Relaxed structures: AlAs

A uniaxial stress strained AlAs along [0001]. Positive strain is tensile. The atoms and the rest of the lattice relaxed, so that the only stress is the imposed one.

AlAs (P63mc), -1.2% uniaxial strain along [0001], relaxed in SG4 (VASP):
{"group": "P6_3mc", "cell": {"a": 4.009, "c": 6.489}, "sites": [["Al", "2b", "1/3", "2/3", 0.9987], ["As", "2b", "1/3", "2/3", 0.3758]]}

AlAs (P63mc), -2.4% uniaxial strain along [0001], relaxed in SG4 (VASP):
{"group": "P6_3mc", "cell": {"a": 4.02, "c": 6.41}, "sites": [["Al", "2b", "1/3", "2/3", 0.9974], ["As", "2b", "1/3", "2/3", 0.3771]]}

AlAs (P63mc), -3.6% uniaxial strain along [0001], relaxed in r2SCAN (VASP):
{"group": "P6_3mc", "cell": {"a": 4.033, "c": 6.349}, "sites": [["Al", "2b", "1/3", "2/3", 0.9965], ["As", "2b", "1/3", "2/3", 0.378]]}

AlAs (P63mc), -3.6% uniaxial strain along [0001], relaxed in PBEsol (Quantum ESPRESSO):
{"group": "P6_3mc", "cell": {"a": 4.039, "c": 6.349}, "sites": [["Al", "2b", "1/3", "2/3", 0.9962], ["As", "2b", "1/3", "2/3", 0.3783]]}

AlAs (P63mc), -3.6% uniaxial strain along [0001], relaxed in SG4 (VASP):
{"group": "P6_3mc", "cell": {"a": 4.032, "c": 6.331}, "sites": [["Al", "2b", "1/3", "2/3", 0.9959], ["As", "2b", "1/3", "2/3", 0.3786]]}

AlAs (P63mc), -3.6% uniaxial strain along [0001], other dimensions held, relaxed in r2SCAN (VASP):
{"group": "P6_3mc", "cell": {"a": 4.005, "c": 6.349}, "sites": [["Al", "2b", "1/3", "2/3", 0.9971], ["As", "2b", "1/3", "2/3", 0.3774]]}

AlAs (P63mc), -3.6% uniaxial strain along [0001], other dimensions held, relaxed in PBEsol (Quantum ESPRESSO):
{"group": "P6_3mc", "cell": {"a": 4.007, "c": 6.349}, "sites": [["Al", "2b", "1/3", "2/3", 0.9968], ["As", "2b", "1/3", "2/3", 0.3777]]}

AlAs (P63mc), -3.6% uniaxial strain along [0001], other dimensions held, relaxed in SG4 (VASP):
{"group": "P6_3mc", "cell": {"a": 3.998, "c": 6.331}, "sites": [["Al", "2b", "1/3", "2/3", 0.9966], ["As", "2b", "1/3", "2/3", 0.3779]]}
